Relaxed structures: ScNiGa

A uniaxial stress strained ScNiGa along [1-100]. Positive strain is tensile. Indices refer to the conventional cell of the ordered crystal (P-62m). The atoms and the rest of the lattice relaxed, so that the only stress is the imposed one.

ScNiGa (P-62m), -3% uniaxial strain along [1-100], relaxed in r2SCAN (VASP):
{"group": "Amm2", "cell": {"a": 3.511, "b": 11.416, "c": 6.864}, "sites": [["Ga", "2b", 0.5, 0, 0.257], ["Ga", "4e", 0.5, 0.1272, 0.8712], ["Ni", "2a", 0, 0, 0.0016], ["Ni", "4e", 0.5, 0.1658, 0.5002], ["Sc", "2a", 0, 0, 0.5908], ["Sc", "4d", 0, 0.2049, 0.2038]]}

ScNiGa (P-62m), -3% uniaxial strain along [1-100], relaxed in PBEsol (VASP):
{"group": "Amm2", "cell": {"a": 3.487, "b": 11.348, "c": 6.816}, "sites": [["Ga", "2b", 0.5, 0, 0.2578], ["Ga", "4e", 0.5, 0.1277, 0.8706], ["Ni", "2a", 0, 0, 0.0018], ["Ni", "4e", 0.5, 0.166, 0.5005], ["Sc", "2a", 0, 0, 0.5908], ["Sc", "4d", 0, 0.2048, 0.2037]]}

ScNiGa (P-62m), -1.5% uniaxial strain along [1-100], relaxed in r2SCAN (VASP):
{"group": "Amm2", "cell": {"a": 3.491, "b": 11.592, "c": 6.829}, "sites": [["Ga", "2b", 0.5, 0, 0.257], ["Ga", "4e", 0.5, 0.1277, 0.8714], ["Ni", "2a", 0, 0, 0.001], ["Ni", "4e", 0.5, 0.1663, 0.5], ["Sc", "2a", 0, 0, 0.5911], ["Sc", "4d", 0, 0.2046, 0.204]]}

ScNiGa (P-62m), -1.5% uniaxial strain along [1-100], relaxed in PBEsol (VASP):
{"group": "Amm2", "cell": {"a": 3.464, "b": 11.523, "c": 6.785}, "sites": [["Ga", "2b", 0.5, 0, 0.2579], ["Ga", "4e", 0.5, 0.1282, 0.8708], ["Ni", "2a", 0, 0, 0.0011], ["Ni", "4e", 0.5, 0.1664, 0.5002], ["Sc", "2a", 0, 0, 0.5912], ["Sc", "4d", 0, 0.2045, 0.2039]]}

ScNiGa (P-62m), +1.5% uniaxial strain along [1-100], relaxed in r2SCAN (VASP):
{"group": "Amm2", "cell": {"a": 3.449, "b": 11.945, "c": 6.766}, "sites": [["Ga", "2b", 0.5, 0, 0.7436], ["Ga", "4e", 0.5, 0.1289, 0.1282], ["Ni", "2a", 0, 0, 0.0011], ["Ni", "4e", 0.5, 0.167, 0.4999], ["Sc", "2a", 0, 0, 0.408], ["Sc", "4d", 0, 0.2039, 0.7956]]}

ScNiGa (P-62m), +1.5% uniaxial strain along [1-100], relaxed in PBEsol (VASP):
{"group": "Amm2", "cell": {"a": 3.418, "b": 11.874, "c": 6.73}, "sites": [["Ga", "2b", 0.5, 0, 0.7423], ["Ga", "4e", 0.5, 0.1297, 0.1287], ["Ni", "2a", 0, 0, 0.0012], ["Ni", "4e", 0.5, 0.1669, 0.5001], ["Sc", "2a", 0, 0, 0.4076], ["Sc", "4d", 0, 0.2038, 0.7957]]}

ScNiGa (P-62m), +3% uniaxial strain along [1-100], relaxed in r2SCAN (VASP):
{"group": "Amm2", "cell": {"a": 3.419, "b": 12.122, "c": 6.756}, "sites": [["Ga", "2b", 0.5, 0, 0.7435], ["Ga", "4e", 0.5, 0.1298, 0.1283], ["Ni", "2a", 0, 0, 0.0021], ["Ni", "4e", 0.5, 0.1669, 0.4998], ["Sc", "2a", 0, 0, 0.4074], ["Sc", "4d", 0, 0.2035, 0.7954]]}

ScNiGa (P-62m), +3% uniaxial strain along [1-100], relaxed in PBEsol (VASP):
{"group": "Amm2", "cell": {"a": 3.384, "b": 12.05, "c": 6.727}, "sites": [["Ga", "2b", 0.5, 0, 0.7418], ["Ga", "4e", 0.5, 0.1306, 0.1289], ["Ni", "2a", 0, 0, 0.0022], ["Ni", "4e", 0.5, 0.1668, 0.5], ["Sc", "2a", 0, 0, 0.4069], ["Sc", "4d", 0, 0.2034, 0.7957]]}

ScNiGa (P-62m), +3% uniaxial strain along [1-100], other dimensions held, relaxed in r2SCAN (VASP):
{"group": "Amm2", "cell": {"a": 3.471, "b": 12.122, "c": 6.795}, "sites": [["Ga", "2b", 0.5, 0, 0.7441], ["Ga", "4e", 0.5, 0.1292, 0.128], ["Ni", "2a", 0, 0, 0.0016], ["Ni", "4e", 0.5, 0.1671, 0.4999], ["Sc", "2a", 0, 0, 0.4078], ["Sc", "4d", 0, 0.2038, 0.7954]]}

ScNiGa (P-62m), +3% uniaxial strain along [1-100], other dimensions held, relaxed in PBEsol (VASP):
{"group": "Amm2", "cell": {"a": 3.442, "b": 12.05, "c": 6.754}, "sites": [["Ga", "2b", 0.5, 0, 0.7428], ["Ga", "4e", 0.5, 0.1298, 0.1284], ["Ni", "2a", 0, 0, 0.0018], ["Ni", "4e", 0.5, 0.167, 0.5], ["Sc", "2a", 0, 0, 0.4074], ["Sc", "4d", 0, 0.2037, 0.7955]]}
